Relaxed structures from a DFT study of Be on C's site in C (Fd-3m)

They can include metastable forms and reference structures, such as a clean host or a free molecule. Learned potentials proposed many of the starting structures, and made any amorphous part.

A periodic cell (BeC279), relaxed in r2SCAN:
280
Lattice="0 -7.1195 10.6792 -7.1195 -10.6792 0 10.6792 0 -7.1195" pbc="T T T"
C 9.358 -1.319 -6.661
Be 4.123 -10.114 -6.552
C 4.885 -7.57 -5.79
C 6.671 -5.786 -5.787
C 8.453 -4.006 -5.784
C 8.448 -0.438 -5.78
C 3.006 -9.294 -5.734
C 2.201 -10.215 -4.875
C 3.991 -8.449 -4.889
C 5.778 -6.677 -4.898
C 7.561 -4.897 -4.895
C 5.782 -3.116 -4.895
C 9.344 -3.116 -4.895
C 7.563 -1.334 -4.895
C 3.114 -11.122 -4.006
C 1.31 -9.345 -3.986
C 4.886 -9.349 -4.01
C 3.108 -7.556 -3.996
C 6.667 -7.569 -4.009
C 4.891 -5.785 -4.006
C 6.672 -4.005 -4.006
C 4.892 -2.226 -4.005
C 8.454 -2.224 -4.005
C 6.67 -0.445 -4.004
C 2.224 -12.013 -3.116
C 0.431 -10.232 -3.104
C 4 -10.235 -3.116
C 2.217 -8.453 -3.11
C 5.778 -8.457 -3.117
C 0.441 -6.674 -3.115
C 4 -6.67 -3.111
C 7.559 -6.677 -3.118
C 2.222 -4.894 -3.114
C 5.782 -4.896 -3.116
C 4.002 -3.116 -3.115
C 7.563 -3.115 -3.116
C 5.782 -1.337 -3.116
C 3.112 -12.905 -2.225
C -2.226 -11.126 -2.227
C 1.331 -11.124 -2.223
C 4.892 -11.123 -2.227
C -0.455 -9.345 -2.219
C 3.11 -9.344 -2.224
C 1.33 -7.563 -2.222
C 4.89 -7.565 -2.225
C -0.447 -5.785 -2.225
C 3.112 -5.783 -2.222
C 6.672 -5.786 -2.227
C 1.334 -4.006 -2.224
C 4.892 -4.006 -2.225
C 8.452 -4.005 -2.227
C 3.112 -2.225 -2.224
C 6.673 -2.226 -2.226
C 2.223 -13.795 -1.336
C 0.443 -12.016 -1.335
C 4.002 -12.012 -1.338
C -1.341 -10.236 -1.333
C 2.221 -10.234 -1.335
C 5.782 -10.234 -1.336
C -3.115 -8.455 -1.34
C 0.44 -8.454 -1.333
C 4.001 -8.455 -1.335
C 7.561 -8.455 -1.337
C -1.337 -6.675 -1.335
C 2.222 -6.674 -1.333
C 5.781 -6.675 -1.336
C 0.443 -4.896 -1.335
C 4.002 -4.895 -1.334
C 7.563 -4.895 -1.337
C 2.223 -3.116 -1.334
C 5.784 -3.116 -1.336
C 4.001 -1.335 -1.334
C 4.893 -12.898 -0.453
C -4.002 -7.559 -0.452
C 3.114 -14.683 -0.449
C 1.333 -12.905 -0.446
C -4.009 -11.125 -0.445
C -0.448 -11.126 -0.445
C 3.111 -11.123 -0.446
C -2.23 -9.346 -0.445
C 1.331 -9.344 -0.444
C 4.892 -9.344 -0.446
C -0.449 -7.565 -0.444
C 3.112 -7.565 -0.444
C 6.671 -7.566 -0.448
C -2.226 -5.784 -0.447
C 1.332 -5.786 -0.444
C 4.893 -5.786 -0.445
C 8.453 -5.784 -0.448
C -0.446 -4.007 -0.444
C 3.115 -4.008 -0.443
C 6.674 -4.006 -0.446
C 1.338 -2.231 -0.439
C 4.894 -2.228 -0.446
C 0.444 -13.796 0.445
C 4.005 -13.784 0.432
C -1.337 -12.017 0.444
C 2.222 -12.014 0.444
C 5.783 -12.012 0.443
C -3.12 -10.238 0.443
C 0.441 -10.235 0.444
C 4.002 -10.234 0.444
C -4.897 -8.454 0.436
C -1.339 -8.456 0.444
C 2.222 -8.455 0.445
C 5.783 -8.454 0.444
C -3.116 -6.673 0.443
C 0.442 -6.676 0.445
C 4.002 -6.676 0.445
C 7.562 -6.673 0.442
C -1.337 -4.895 0.445
C 2.223 -4.898 0.445
C 5.786 -4.899 0.444
C 9.344 -4.895 0.442
C 0.445 -3.117 0.446
C 4.012 -3.127 0.447
C 2.24 -1.357 0.462
C 1.335 -14.685 1.335
C -3.99 -12.927 1.333
C -0.447 -12.906 1.334
C 3.112 -12.902 1.332
C -2.228 -11.127 1.334
C 1.332 -11.124 1.333
C 4.892 -11.124 1.333
C -4.014 -9.352 1.329
C -0.449 -9.345 1.334
C 3.112 -9.345 1.334
C 6.671 -9.346 1.333
C -2.23 -7.567 1.333
C 1.331 -7.566 1.334
C 4.892 -7.565 1.334
C 8.444 -7.571 1.323
C -0.448 -5.787 1.335
C 3.113 -5.787 1.335
C 6.674 -5.786 1.334
C 10.239 -5.78 1.325
C 1.335 -4.011 1.337
C 4.898 -4.012 1.334
C -0.439 -2.231 1.34
C -5.737 -11.232 1.386
C 4.019 -15.557 2.2
C -1.336 -13.797 2.224
C 2.225 -13.795 2.225
C -6.658 -12.036 2.245
C -3.114 -12.02 2.225
C 0.443 -12.014 2.223
C 4.002 -12.014 2.223
C -4.893 -10.246 2.231
C -1.338 -10.236 2.223
C 2.222 -10.235 2.223
C 5.783 -10.234 2.225
C -3.121 -8.458 2.221
C 0.442 -8.456 2.224
C 4.003 -8.456 2.224
C 7.564 -8.452 2.227
C -1.339 -6.677 2.224
C 2.222 -6.677 2.224
C 5.784 -6.676 2.224
C 9.356 -6.663 2.236
C 0.442 -4.898 2.225
C 4.005 -4.899 2.225
C 7.563 -4.896 2.225
C 2.226 -3.125 2.229
C 1.329 -16.459 3.12
C -0.449 -14.683 3.115
C 3.114 -14.685 3.115
C -5.789 -12.927 3.133
C -2.226 -12.906 3.115
C 1.331 -12.903 3.113
C 4.892 -12.904 3.112
C -4 -11.129 3.121
C -0.449 -11.124 3.113
C 3.112 -11.125 3.113
C 6.672 -11.125 3.112
C 8.445 -9.353 3.108
C -2.229 -9.346 3.112
C 1.332 -9.346 3.113
C 4.892 -9.345 3.114
C -0.449 -7.567 3.113
C 3.113 -7.566 3.113
C 6.671 -7.564 3.115
C -2.229 -5.787 3.113
C 1.333 -5.788 3.114
C 4.893 -5.787 3.114
C -0.446 -4.009 3.116
C 3.114 -4.011 3.116
C -1.338 -15.575 4.003
C 2.202 -15.555 4.022
C -3.117 -13.796 4.004
C 0.432 -13.784 4.006
C 4 -13.796 4.002
C -4.896 -12.019 4.008
C -1.34 -12.012 4.005
C 2.222 -12.014 4.003
C 5.781 -12.015 4.004
C -3.115 -10.235 4.008
C 0.442 -10.236 4.003
C 4.002 -10.236 4.003
C 7.562 -10.235 4.008
C -1.339 -8.457 4.003
C 2.223 -8.457 4.002
C 5.783 -8.456 4.004
C 0.442 -6.678 4.003
C 4.003 -6.677 4.003
C 7.562 -6.673 4.005
C -1.338 -4.897 4.003
C 2.224 -4.9 4.005
C 0.445 -3.127 4.014
C -0.45 -16.463 4.894
C -2.227 -14.684 4.892
C 1.311 -14.665 4.893
C -4.006 -12.905 4.894
C -0.454 -12.899 4.893
C 3.111 -12.904 4.894
C -2.228 -11.123 4.895
C 1.332 -11.124 4.894
C 4.893 -11.124 4.894
C -4.009 -9.345 4.893
C -0.447 -9.346 4.892
C 3.113 -9.346 4.892
C 6.672 -9.344 4.895
C -2.229 -7.566 4.891
C 1.333 -7.567 4.891
C 4.892 -7.566 4.893
C -0.448 -5.787 4.892
C 3.114 -5.787 4.893
C 1.333 -4.012 4.898
C -3.115 -15.575 5.78
C 0.435 -15.57 5.788
C -4.895 -13.794 5.782
C -1.34 -13.792 5.785
C 2.218 -13.79 5.785
C -3.117 -12.014 5.785
C 0.441 -12.013 5.784
C 4.002 -12.015 5.783
C -1.336 -10.235 5.784
C 2.224 -10.236 5.783
C 0.443 -8.456 5.782
C 4.003 -8.457 5.782
C -1.338 -6.676 5.781
C 2.224 -6.678 5.781
C 5.784 -6.676 5.781
C 0.443 -4.899 5.784
C -2.223 -16.464 6.668
C -4.005 -14.683 6.668
C -0.452 -14.682 6.675
C -2.229 -12.904 6.674
C 1.331 -12.902 6.676
C -4.007 -11.123 6.672
C -0.448 -11.125 6.672
C 3.113 -11.125 6.674
C -2.228 -9.346 6.67
C 1.334 -9.346 6.671
C -0.446 -7.565 6.669
C 3.115 -7.566 6.67
C 1.335 -5.786 6.669
C -3.107 -17.354 7.553
C -4.893 -15.572 7.554
C -1.339 -15.573 7.564
C -3.117 -13.794 7.563
C -1.336 -12.014 7.564
C -3.115 -10.233 7.564
C 0.447 -10.236 7.563
C -1.335 -8.454 7.563
C 2.224 -8.456 7.562
C 0.445 -6.676 7.56
C -3.989 -16.466 8.43
C -5.788 -14.665 8.429
C -0.452 -9.356 8.442
C 1.338 -7.561 8.445
C -2.227 -14.683 8.453
C -4.006 -12.902 8.451
C -2.227 -11.126 8.451
C -4.88 -17.34 9.321
C -4.897 -13.79 9.338
C -3.116 -12.013 9.343
C -1.334 -10.234 9.346
C 0.455 -8.443 9.355
C -5.737 -16.414 10.118
C -0.525 -7.644 10.149

A periodic cell (BeC279, charge -1, net moment 1 μB), relaxed in r2SCAN with forces of up to 0.29 eV/Å left:
280
Lattice="0 -7.1195 10.6792 -7.1195 -10.6792 0 10.6792 0 -7.1195" pbc="T T T"
C 9.33 -1.336 -6.678
C 4.893 -7.574 -5.794
C 6.674 -5.786 -5.785
C 8.452 -4.005 -5.783
C 8.444 -0.445 -5.783
C 3.012 -9.295 -5.727
C 2.206 -10.226 -4.885
C 3.997 -8.465 -4.902
C 5.78 -6.68 -4.899
C 7.563 -4.896 -4.894
C 5.78 -3.116 -4.894
C 9.345 -3.112 -4.896
C 7.56 -1.335 -4.895
C 3.116 -11.125 -4.007
C 4.895 -9.353 -4.01
C 1.315 -9.347 -3.99
C 3.111 -7.561 -4
C 6.672 -7.568 -4.009
C 4.893 -5.786 -4.007
C 6.673 -4.005 -4.005
C 4.891 -2.226 -4.004
C 8.454 -2.223 -4.006
C 6.67 -0.446 -4.003
C 2.226 -12.012 -3.116
C 0.435 -10.234 -3.107
C 4.004 -10.236 -3.118
C 2.22 -8.456 -3.112
C 5.781 -8.458 -3.119
C 0.444 -6.673 -3.114
C 4.002 -6.674 -3.114
C 7.561 -6.677 -3.117
C 2.223 -4.893 -3.114
C 5.782 -4.895 -3.116
C 4.002 -3.114 -3.113
C 7.564 -3.115 -3.116
C 5.783 -1.336 -3.114
C 3.113 -12.905 -2.224
C -2.224 -11.124 -2.226
C 1.332 -11.126 -2.223
C 4.894 -11.124 -2.225
C -0.45 -9.345 -2.221
C 3.114 -9.346 -2.226
C 1.333 -7.564 -2.223
C 4.892 -7.566 -2.228
C -0.445 -5.782 -2.223
C 3.113 -5.783 -2.224
C 6.672 -5.785 -2.227
C 1.334 -4.002 -2.223
C 4.893 -4.004 -2.225
C 8.453 -4.005 -2.226
C 3.113 -2.221 -2.222
C 6.675 -2.226 -2.226
C 2.224 -13.795 -1.335
C 0.444 -12.015 -1.334
C 4.004 -12.013 -1.337
C -1.337 -10.234 -1.333
C 2.224 -10.235 -1.336
C 5.783 -10.234 -1.336
C -3.109 -8.452 -1.338
C 0.443 -8.454 -1.333
C 4.002 -8.455 -1.337
C 7.562 -8.454 -1.337
C -1.334 -6.673 -1.335
C 2.223 -6.673 -1.334
C 5.781 -6.676 -1.339
C 0.445 -4.892 -1.334
C 4.003 -4.894 -1.335
C 7.563 -4.895 -1.337
C 2.222 -3.11 -1.331
C 5.785 -3.115 -1.335
C 4.004 -1.332 -1.332
C 3.113 -14.683 -0.446
C 1.334 -12.905 -0.444
C 4.893 -12.9 -0.449
C -4.004 -11.121 -0.443
C -0.446 -11.125 -0.444
C 3.114 -11.124 -0.446
C -2.224 -9.344 -0.444
C 1.334 -9.344 -0.445
C 4.892 -9.345 -0.447
C -3.991 -7.553 -0.444
C -0.445 -7.563 -0.444
C 3.113 -7.564 -0.445
C 6.669 -7.564 -0.449
C -2.221 -5.779 -0.444
C 1.334 -5.783 -0.443
C 4.892 -5.785 -0.447
C 8.452 -5.784 -0.448
C -0.444 -4.001 -0.442
C 3.115 -4.004 -0.444
C 6.675 -4.006 -0.446
C 1.336 -2.217 -0.435
C 4.896 -2.226 -0.445
C 0.445 -13.795 0.445
C 4.006 -13.787 0.437
C -1.334 -12.015 0.445
C 2.224 -12.014 0.445
C 5.784 -12.013 0.444
C -3.115 -10.234 0.445
C 0.445 -10.234 0.445
C 4.003 -10.234 0.445
C -1.335 -8.454 0.446
C 2.223 -8.454 0.445
C 5.78 -8.455 0.443
C -4.881 -8.448 0.425
C -3.108 -6.668 0.442
C 0.445 -6.674 0.446
C 4.003 -6.675 0.444
C 7.555 -6.675 0.437
C -1.334 -4.891 0.445
C 2.225 -4.893 0.446
C 5.784 -4.897 0.444
C 9.345 -4.897 0.445
C 0.445 -3.108 0.447
C 4.013 -3.122 0.448
Be -6.609 -10.227 0.455
C 2.242 -1.344 0.466
C 1.335 -14.685 1.335
C -3.988 -12.917 1.334
C -0.445 -12.905 1.335
C 3.113 -12.904 1.333
C -2.223 -11.124 1.336
C 1.334 -11.124 1.334
C 4.892 -11.124 1.334
C -4.005 -9.348 1.333
C -0.445 -9.344 1.335
C 3.112 -9.345 1.335
C 6.669 -9.345 1.333
C -2.224 -7.563 1.335
C 1.334 -7.564 1.335
C 4.891 -7.565 1.334
C 8.436 -7.562 1.32
C -0.444 -5.783 1.335
C 3.114 -5.785 1.335
C 6.67 -5.784 1.332
C 10.236 -5.782 1.335
C 1.335 -4.003 1.336
C 4.898 -4.009 1.334
C -0.442 -2.22 1.337
C -5.72 -11.185 1.402
C 4.024 -15.564 2.211
C -1.335 -13.795 2.225
C 2.225 -13.797 2.226
C -6.654 -12.025 2.239
C -3.108 -12.017 2.229
C 0.445 -12.014 2.225
C 4.003 -12.015 2.224
C -4.877 -10.255 2.238
C -1.334 -10.234 2.225
C 2.224 -10.235 2.225
C 5.781 -10.236 2.224
C -3.116 -8.457 2.222
C 0.444 -8.454 2.225
C 4.002 -8.455 2.225
C 7.556 -8.455 2.223
C -1.334 -6.674 2.225
C 2.224 -6.675 2.225
C 5.781 -6.676 2.223
C 9.327 -6.679 2.217
C 0.445 -4.894 2.226
C 4.005 -4.897 2.225
C 7.561 -4.896 2.224
C 2.228 -3.119 2.228
C 1.325 -16.463 3.114
C -0.448 -14.683 3.113
C 3.117 -14.689 3.113
C -5.788 -12.918 3.13
C -2.223 -12.904 3.116
C 1.333 -12.904 3.114
C 4.893 -12.906 3.114
C -3.989 -11.122 3.13
C -0.445 -11.123 3.115
C 3.114 -11.125 3.115
C 6.669 -11.127 3.115
C 8.437 -9.355 3.116
C -2.223 -9.344 3.116
C 1.334 -9.344 3.115
C 4.891 -9.345 3.115
C -0.445 -7.564 3.115
C 3.113 -7.565 3.115
C 6.669 -7.565 3.114
C -2.227 -5.786 3.114
C 1.334 -5.785 3.115
C 4.892 -5.786 3.114
C -0.446 -4.006 3.117
C 3.115 -4.007 3.116
C -1.337 -15.573 4.003
C 2.208 -15.569 4.012
C -3.114 -13.795 4.005
C 0.435 -13.787 4.005
C 4.003 -13.8 4.003
C -4.892 -12.017 4.01
C -1.335 -12.012 4.006
C 2.223 -12.015 4.004
C 5.781 -12.017 4.004
C -3.107 -10.237 4.013
C 0.445 -10.234 4.005
C 4.003 -10.235 4.005
C 7.556 -10.24 4.005
C -1.334 -8.454 4.005
C 2.223 -8.455 4.006
C 5.781 -8.456 4.005
C 0.444 -6.675 4.005
C 4.002 -6.675 4.005
C 7.559 -6.674 4.004
C -1.336 -4.896 4.004
C 2.225 -4.897 4.006
C 0.447 -3.123 4.013
C -0.45 -16.464 4.894
C -2.226 -14.684 4.894
C 1.316 -14.672 4.893
C -4.005 -12.905 4.897
C -0.45 -12.9 4.895
C 3.114 -12.906 4.893
C -2.221 -11.122 4.9
C 1.334 -11.124 4.895
C 4.892 -11.127 4.895
C -4.005 -9.344 4.894
C -0.445 -9.344 4.895
C 3.113 -9.345 4.895
C 6.669 -9.346 4.896
C -2.226 -7.564 4.893
C 1.334 -7.564 4.896
C 4.893 -7.565 4.894
C -0.446 -5.785 4.895
C 3.113 -5.785 4.895
C 1.333 -4.009 4.899
C -3.115 -15.574 5.783
C 0.437 -15.572 5.786
C -4.894 -13.794 5.785
C -1.337 -13.793 5.785
C 2.221 -13.793 5.784
C -3.115 -12.014 5.787
C 0.444 -12.013 5.785
C 4.002 -12.016 5.784
C -1.334 -10.234 5.787
C 2.223 -10.234 5.785
C 0.444 -8.454 5.786
C 4.003 -8.455 5.784
C -1.337 -6.675 5.784
C 2.224 -6.675 5.785
C 5.784 -6.675 5.783
C 0.445 -4.897 5.787
C -2.222 -16.465 6.67
C -4.005 -14.683 6.673
C -0.449 -14.682 6.676
C -2.225 -12.903 6.675
C 1.333 -12.903 6.676
C -4.007 -11.123 6.674
C -0.446 -11.124 6.675
C 3.113 -11.124 6.675
C -2.227 -9.344 6.674
C 1.335 -9.343 6.676
C -0.445 -7.563 6.675
C 3.115 -7.564 6.674
C 1.334 -5.785 6.675
C -3.107 -17.351 7.556
C -4.891 -15.571 7.559
C -1.336 -15.573 7.564
C -3.114 -13.793 7.564
C -1.336 -12.013 7.566
C -3.117 -10.234 7.564
C 0.444 -10.234 7.564
C -1.338 -8.453 7.562
C 2.223 -8.451 7.568
C 0.444 -6.673 7.567
C -3.988 -16.466 8.438
C -5.788 -14.67 8.439
C -2.223 -14.682 8.454
C -4.005 -12.902 8.453
C -2.227 -11.123 8.455
C -0.448 -9.347 8.45
C 1.337 -7.555 8.458
C -4.876 -17.333 9.329
C -4.893 -13.791 9.341
C -3.116 -12.013 9.344
C -1.338 -10.234 9.346
C 0.441 -8.443 9.352
C -5.722 -16.407 10.161
C -0.547 -7.618 10.17

A periodic cell (BeC279, charge +1, net moment 3 μB), relaxed in r2SCAN:
280
Lattice="0 -7.1195 10.6792 -7.1195 -10.6792 0 10.6792 0 -7.1195" pbc="T T T"
Be 4.035 -10.237 -6.676
C 9.338 -1.341 -6.677
C 4.894 -7.561 -5.787
C 6.674 -5.783 -5.785
C 8.454 -4.005 -5.784
C 8.453 -0.443 -5.787
C 3.029 -9.259 -5.698
C 2.219 -10.232 -4.888
C 4.002 -8.447 -4.887
C 5.783 -6.673 -4.894
C 7.564 -4.895 -4.894
C 5.783 -3.115 -4.894
C 9.345 -3.115 -4.895
C 7.565 -1.334 -4.896
C 3.118 -11.124 -4
C 1.32 -9.339 -3.988
C 4.894 -9.347 -4.001
C 6.672 -7.566 -4.007
C 3.108 -7.548 -3.989
C 4.894 -5.782 -4.004
C 6.675 -4.004 -4.005
C 4.894 -2.225 -4.004
C 8.455 -2.224 -4.006
C 6.674 -0.446 -4.005
C 2.224 -12.014 -3.115
C 0.439 -10.236 -3.109
C 4.004 -10.234 -3.113
C 2.222 -8.453 -3.11
C 5.783 -8.454 -3.115
C 0.443 -6.674 -3.113
C 4.004 -6.668 -3.108
C 7.563 -6.675 -3.117
C 2.223 -4.893 -3.114
C 5.784 -4.893 -3.115
C 4.003 -3.113 -3.114
C 7.564 -3.114 -3.115
C 5.784 -1.335 -3.115
C 3.114 -12.905 -2.223
C -2.223 -11.123 -2.225
C 1.334 -11.125 -2.222
C 4.894 -11.126 -2.223
C -0.447 -9.343 -2.221
C 3.114 -9.344 -2.222
C 1.332 -7.561 -2.22
C 4.894 -7.563 -2.223
C -0.446 -5.782 -2.223
C 3.113 -5.78 -2.221
C 6.674 -5.784 -2.227
C 1.334 -4.005 -2.225
C 4.894 -4.003 -2.225
C 8.454 -4.004 -2.225
C 3.113 -2.223 -2.223
C 6.675 -2.225 -2.225
C 2.223 -13.794 -1.335
C 0.444 -12.015 -1.334
C 4.003 -12.014 -1.335
C -1.336 -10.234 -1.333
C 2.223 -10.234 -1.334
C 5.783 -10.234 -1.336
C -3.113 -8.452 -1.336
C 0.443 -8.454 -1.333
C 4.003 -8.454 -1.335
C 7.563 -8.455 -1.338
C -1.335 -6.674 -1.335
C 2.223 -6.673 -1.333
C 5.783 -6.673 -1.336
C 0.444 -4.895 -1.334
C 4.005 -4.892 -1.333
C 7.563 -4.894 -1.336
C 2.223 -3.114 -1.335
C 5.784 -3.115 -1.335
C 4.005 -1.334 -1.335
C 3.114 -14.684 -0.447
C 1.335 -12.905 -0.445
C 4.895 -12.902 -0.447
C -4.001 -11.122 -0.443
C -0.445 -11.124 -0.444
C 3.114 -11.124 -0.444
C -2.224 -9.343 -0.445
C 1.334 -9.344 -0.444
C 4.893 -9.345 -0.446
C -0.445 -7.563 -0.443
C 3.114 -7.564 -0.444
C 6.671 -7.566 -0.449
C -3.991 -7.549 -0.45
C -2.223 -5.781 -0.446
C 1.335 -5.784 -0.443
C 4.894 -5.785 -0.444
C 8.453 -5.784 -0.448
C -0.446 -4.006 -0.445
C 3.115 -4.005 -0.444
C 6.676 -4.004 -0.445
C 1.334 -2.228 -0.442
C 4.897 -2.225 -0.444
C 0.445 -13.794 0.445
C 4.002 -13.789 0.439
C -1.335 -12.014 0.446
C 2.223 -12.014 0.445
C 5.782 -12.013 0.444
C -3.116 -10.234 0.445
C 0.444 -10.234 0.446
C 4.003 -10.234 0.444
C -1.336 -8.454 0.445
C 2.224 -8.454 0.445
C 5.781 -8.454 0.443
C -4.89 -8.446 0.44
C -3.111 -6.669 0.446
C 0.444 -6.674 0.446
C 4.004 -6.675 0.445
C 7.557 -6.672 0.439
C -1.335 -4.895 0.446
C 2.224 -4.894 0.447
C 5.784 -4.895 0.444
C 9.344 -4.896 0.444
C 0.444 -3.116 0.445
C 4.009 -3.119 0.445
C 2.23 -1.342 0.451
C 1.337 -14.685 1.336
C -3.989 -12.92 1.341
C -0.443 -12.904 1.335
C 3.114 -12.902 1.334
C -2.223 -11.124 1.336
C 1.335 -11.124 1.335
C 4.892 -11.124 1.334
C -4.001 -9.346 1.333
C -0.445 -9.344 1.335
C 3.114 -9.344 1.335
C 6.669 -9.347 1.331
C -2.224 -7.564 1.334
C 1.334 -7.564 1.335
C 4.893 -7.565 1.335
C 8.438 -7.57 1.318
C -0.445 -5.785 1.336
C 3.114 -5.786 1.335
C 6.673 -5.784 1.335
C 10.237 -5.785 1.33
C 1.335 -4.006 1.336
C 4.898 -4.008 1.337
C -0.441 -2.229 1.334
C -5.709 -11.209 1.421
C 4.009 -15.563 2.213
C -1.334 -13.794 2.225
C 2.224 -13.794 2.225
C -6.669 -12.025 2.237
C -3.113 -12.016 2.226
C 0.444 -12.014 2.225
C 4.003 -12.014 2.225
C -4.889 -10.239 2.233
C -1.335 -10.234 2.224
C 2.223 -10.234 2.225
C 5.782 -10.235 2.224
C -3.115 -8.454 2.225
C 0.444 -8.454 2.225
C 4.003 -8.455 2.224
C 7.558 -8.456 2.223
C -1.336 -6.674 2.225
C 2.224 -6.675 2.225
C 5.783 -6.675 2.224
C 9.337 -6.677 2.217
C 0.444 -4.895 2.226
C 4.004 -4.896 2.225
C 7.565 -4.896 2.225
C 2.225 -3.118 2.228
C 1.333 -16.467 3.117
C -0.445 -14.685 3.114
C 3.118 -14.68 3.115
C -5.781 -12.921 3.131
C -2.222 -12.906 3.117
C 1.335 -12.902 3.114
C 4.894 -12.902 3.114
C -3.99 -11.129 3.13
C -0.444 -11.123 3.114
C 3.115 -11.123 3.114
C 6.671 -11.126 3.114
C 8.439 -9.359 3.109
C -2.223 -9.345 3.115
C 1.335 -9.343 3.114
C 4.893 -9.344 3.115
C -0.446 -7.564 3.115
C 3.114 -7.565 3.115
C 6.673 -7.565 3.114
C -2.225 -5.784 3.115
C 1.334 -5.786 3.115
C 4.895 -5.785 3.115
C -0.445 -4.007 3.116
C 3.116 -4.009 3.117
C -1.336 -15.574 4.004
C 2.219 -15.567 4.006
C -3.116 -13.795 4.004
C 0.438 -13.788 4.002
C 4.004 -13.793 4.005
C -4.894 -12.016 4.008
C -1.335 -12.014 4.003
C 2.224 -12.013 4.005
C 5.782 -12.015 4.005
C -3.111 -10.234 4.009
C 0.445 -10.234 4.004
C 4.003 -10.234 4.005
C 7.559 -10.239 4.006
C -1.336 -8.454 4.004
C 2.224 -8.455 4.005
C 5.784 -8.455 4.004
C 0.444 -6.675 4.005
C 4.003 -6.675 4.004
C 7.563 -6.675 4.005
C -1.336 -4.895 4.005
C 2.224 -4.897 4.005
C 0.443 -3.121 4.011
C -0.446 -16.464 4.895
C -2.224 -14.685 4.895
C 1.32 -14.669 4.9
C -4.003 -12.906 4.897
C -0.447 -12.902 4.895
C 3.114 -12.902 4.895
C -2.222 -11.127 4.896
C 1.335 -11.123 4.894
C 4.894 -11.123 4.895
C -4.006 -9.345 4.895
C -0.445 -9.344 4.893
C 3.115 -9.344 4.895
C 6.673 -9.344 4.895
C -2.226 -7.564 4.893
C 1.335 -7.565 4.894
C 4.894 -7.564 4.893
C -0.446 -5.785 4.894
C 3.114 -5.785 4.894
C 1.335 -4.008 4.897
C -3.116 -15.574 5.783
C 0.44 -15.572 5.786
C -4.896 -13.794 5.784
C -1.338 -13.794 5.784
C 2.222 -13.789 5.786
C -3.116 -12.014 5.785
C 0.443 -12.013 5.783
C 4.003 -12.013 5.785
C -1.336 -10.234 5.783
C 2.225 -10.234 5.784
C 0.444 -8.455 5.784
C 4.005 -8.454 5.784
C -1.336 -6.675 5.783
C 2.224 -6.675 5.784
C 5.784 -6.675 5.784
C 0.444 -4.896 5.784
C -2.222 -16.462 6.672
C -4.003 -14.682 6.672
C -0.448 -14.681 6.677
C -2.226 -12.904 6.673
C 1.331 -12.901 6.677
C -4.007 -11.125 6.673
C -0.448 -11.127 6.67
C 3.115 -11.123 6.676
C -2.229 -9.347 6.671
C 1.335 -9.345 6.672
C -0.446 -7.564 6.672
C 3.115 -7.564 6.673
C 1.335 -5.784 6.672
C -3.11 -17.354 7.559
C -4.895 -15.572 7.561
C -1.336 -15.573 7.566
C -3.116 -13.794 7.564
C -1.337 -12.015 7.564
C -3.117 -10.236 7.564
C 0.443 -10.239 7.558
C -1.338 -8.456 7.559
C 2.224 -8.454 7.563
C 0.445 -6.675 7.563
C -3.99 -16.459 8.439
C -5.782 -14.668 8.438
C -0.452 -9.361 8.438
C -2.223 -14.681 8.454
C -4.005 -12.902 8.452
C -2.228 -11.128 8.452
C 1.334 -7.562 8.45
C -4.889 -17.348 9.336
C -4.895 -13.791 9.343
C -3.118 -12.015 9.344
C -1.338 -10.239 9.343
C 0.442 -8.461 9.337
C -5.71 -16.379 10.149
C -0.53 -7.649 10.147
